Relaxed structures: CaAl2

One point defect at a time was put into CaAl2: Al vacancy; Ca vacancy; Al-on-Ca antisite. The perfect cell has 24 atoms. Its lattice was held, and the atoms relaxed.

A neutral Al vacancy in CaAl2 (Fd-3m), 24-atom cell, relaxed in LDA (CP2K):
{"group": "R-3m", "cell": {"a": 11.084, "c": 13.576}, "sites": [["Al", "9e", 0, 0.5, 0], ["Al", "18g", 0, 0.2506, 0.5], ["Al", "18h", 0.0823, 0.1645, 0.1698], ["Ca", "6c", 0, 0, 0.3789], ["Ca", "18h", 0.0009, 0.5005, 0.3757]]}

A neutral Ca vacancy in CaAl2 (Fd-3m), 24-atom cell, relaxed in LDA (CP2K):
{"group": "P-43m", "cell": {"a": 7.838}, "sites": [["Al", "4e", 0.3757, 0.3757, 0.3757], ["Al", "12i", 0.1274, 0.1274, 0.3791], ["Ca", "3c", 0, 0.5, 0.5], ["Ca", "4e", 0.2351, 0.2351, 0.7649]]}

A neutral Al-on-Ca antisite in CaAl2 (Fd-3m), 24-atom cell, relaxed in PBEsol (VASP):
{"group": "P-43m", "cell": {"a": 7.943}, "sites": [["Al", "1a", 0, 0, 0], ["Al", "4e", 0.3747, 0.3747, 0.3747], ["Al", "12i", 0.1252, 0.1252, 0.3755], ["Ca", "3c", 0, 0.5, 0.5], ["Ca", "4e", 0.242, 0.242, 0.758]]}

A neutral Al-on-Ca antisite in CaAl2 (Fd-3m), 24-atom cell, relaxed in WC (GPAW):
{"group": "P-43m", "cell": {"a": 7.955}, "sites": [["Al", "1a", 0, 0, 0], ["Al", "4e", 0.3747, 0.3747, 0.3747], ["Al", "12i", 0.1252, 0.1252, 0.3755], ["Ca", "3c", 0, 0.5, 0.5], ["Ca", "4e", 0.2419, 0.2419, 0.7581]]}

A neutral Al-on-Ca antisite in CaAl2 (Fd-3m), 24-atom cell, relaxed in LDA (CP2K):
{"group": "P-43m", "cell": {"a": 7.838}, "sites": [["Al", "1a", 0, 0, 0], ["Al", "4e", 0.3746, 0.3746, 0.3746], ["Al", "12i", 0.1253, 0.1253, 0.3759], ["Ca", "3c", 0, 0.5, 0.5], ["Ca", "4e", 0.2415, 0.2415, 0.7585]]}
